Relaxed structures: HfS3

Sheets with different numbers of (001) layers were taken from layered HfS3, stacked as in the bulk. Each sheet stands free in vacuum, and its atoms and in-plane lattice relaxed.

A sheet of HfS3 (P21/m), 1 layer, relaxed in r2SCAN+D3(BJ) (VASP):
8
Lattice="3.5839 0 0 0 5.0988 0 0 0 18.8869" pbc="T T F"
S 0.896 0.796 6.517
S 0.896 2.866 6.517
Hf 2.688 1.831 8.068
S 2.688 4.38 8.972
S 0.896 1.831 9.915
Hf 0.896 4.38 10.819
S 2.688 0.317 12.37
S 2.688 3.345 12.37

A sheet of HfS3 (P21/m), 2 layers, relaxed in r2SCAN+D3(BJ) (VASP):
16
Lattice="3.5835 0 0 0 5.093 0 0 0 27.6939" pbc="T T F"
S 0.896 0.795 6.469
S 0.896 2.865 6.471
Hf 2.688 1.829 8.021
S 2.688 4.377 8.925
S 0.896 1.828 9.869
Hf 0.896 4.376 10.772
S 2.688 0.305 12.333
S 2.688 3.33 12.308
S 0.896 1.917 15.361
S 0.896 3.985 15.386
Hf 2.688 2.939 16.921
S 2.688 0.394 17.825
S 0.896 2.939 18.769
Hf 0.896 0.393 19.673
S 2.688 1.427 21.225
S 2.688 4.45 21.223

A sheet of HfS3 (P21/m), 3 layers, relaxed in r2SCAN+D3(BJ) (VASP):
24
Lattice="3.5837 0 0 0 5.0908 0 0 0 36.5009" pbc="T T F"
S 0.896 0.792 6.44
S 0.896 2.862 6.441
Hf 2.688 1.826 7.991
S 2.688 4.372 8.895
S 0.896 1.825 9.84
Hf 0.896 4.372 10.743
S 2.688 0.302 12.303
S 2.688 3.325 12.277
S 0.896 1.917 15.315
S 0.896 3.985 15.342
Hf 2.688 2.938 16.876
S 2.688 0.395 17.777
S 0.896 2.937 18.724
Hf 0.896 0.394 19.625
S 2.688 1.414 21.186
S 2.688 4.437 21.159
S 0.896 0.007 24.224
S 0.896 3.03 24.197
Hf 2.688 4.051 25.758
S 2.688 1.507 26.661
S 0.896 4.051 27.606
Hf 0.896 1.506 28.51
S 2.688 0.47 30.059
S 2.688 2.54 30.061

A sheet of HfS3 (P21/m), 3 layers, relaxed in PBE+D3(BJ) (VASP):
24
Lattice="3.5729 0 0 0 5.05 0 0 0 36.5009" pbc="T T F"
S 0.893 0.778 6.515
S 0.893 2.867 6.515
Hf 2.68 1.822 8.069
S 2.68 4.348 8.967
S 0.893 1.821 9.928
Hf 0.893 4.348 10.825
S 2.68 0.324 12.392
S 2.68 3.287 12.354
S 0.893 1.888 15.308
S 0.893 3.975 15.346
Hf 2.68 2.914 16.875
S 2.68 0.391 17.767
S 0.893 2.914 18.733
Hf 0.893 0.391 19.626
S 2.68 1.417 21.193
S 2.68 4.38 21.155
S 0.893 0.018 24.146
S 0.893 2.981 24.109
Hf 2.68 4.007 25.676
S 2.68 1.484 26.572
S 0.893 4.007 27.534
Hf 0.893 1.483 28.432
S 2.68 0.438 29.986
S 2.68 2.528 29.986
